Relaxed structures: Pb3ZrTi2O9

In Pb3ZrTi2O9, every Ti atom was replaced by Nb or Sn. Each began in the structure of Pb3ZrTi2O9, and the atoms and the lattice relaxed within its symmetry.

Pb3ZrTi2O9 (Pmm2), relaxed in PBE (VASP):
{"group": "Pmm2", "cell": {"a": 3.954, "b": 11.772, "c": 4.627}, "sites": [["O", "1b", 0, 0.5, 0.4714], ["O", "1c", 0.5, 0, 0.4811], ["O", "1d", 0.5, 0.5, 0.0092], ["O", "2g", 0, 0.1627, 0.4907], ["O", "2h", 0.5, 0.1635, 0.9693], ["O", "2h", 0.5, 0.3241, 0.4852], ["Pb", "1a", 0, 0, 0.1499], ["Pb", "2g", 0, 0.3262, 0.1476], ["Ti", "2h", 0.5, 0.1625, 0.5917], ["Zr", "1d", 0.5, 0.5, 0.5899]]}

Pb3ZrTi2O9 (Pmm2), relaxed in LAK (VASP):
{"group": "Pmm2", "cell": {"a": 3.98, "b": 11.865, "c": 4.524}, "sites": [["O", "1b", 0, 0.5, 0.4746], ["O", "1c", 0.5, 0, 0.4841], ["O", "1d", 0.5, 0.5, 0.0147], ["O", "2g", 0, 0.1627, 0.4922], ["O", "2h", 0.5, 0.1634, 0.9775], ["O", "2h", 0.5, 0.3235, 0.4875], ["Pb", "1a", 0, 0, 0.141], ["Pb", "2g", 0, 0.3254, 0.1401], ["Ti", "2h", 0.5, 0.1627, 0.5881], ["Zr", "1d", 0.5, 0.5, 0.5854]]}

Pb3ZrSn2O9 (Pmm2), unstable to distortion according to a learned potential, relaxed in LAK (VASP):
{"group": "Pmm2", "cell": {"a": 4.148, "b": 12.399, "c": 4.212}, "sites": [["O", "1b", 0, 0.5, 0.4915], ["O", "1c", 0.5, 0, 0.4931], ["O", "1d", 0.5, 0.5, 0.03], ["O", "2g", 0, 0.1657, 0.4938], ["O", "2h", 0.5, 0.1658, 0.0319], ["O", "2h", 0.5, 0.3299, 0.5], ["Pb", "1a", 0, 0, 0.1113], ["Pb", "2g", 0, 0.3299, 0.1188], ["Sn", "2h", 0.5, 0.1656, 0.5479], ["Zr", "1d", 0.5, 0.5, 0.5599]]}

Pb3ZrSn2O9 (Pmm2), held on the lattice of Pb3ZrTi2O9, relaxed in PBE (VASP):
{"group": "Pmm2", "cell": {"a": 3.953, "b": 11.771, "c": 4.628}, "sites": [["O", "1b", 0, 0.5, 0.4732], ["O", "1c", 0.5, 0, 0.4646], ["O", "1d", 0.5, 0.5, 0.0119], ["O", "2g", 0, 0.1643, 0.4745], ["O", "2h", 0.5, 0.1667, 0.0205], ["O", "2h", 0.5, 0.3299, 0.4797], ["Pb", "1a", 0, 0, 0.126], ["Pb", "2g", 0, 0.3297, 0.1334], ["Sn", "2h", 0.5, 0.1649, 0.5933], ["Zr", "1d", 0.5, 0.5, 0.5922]]}
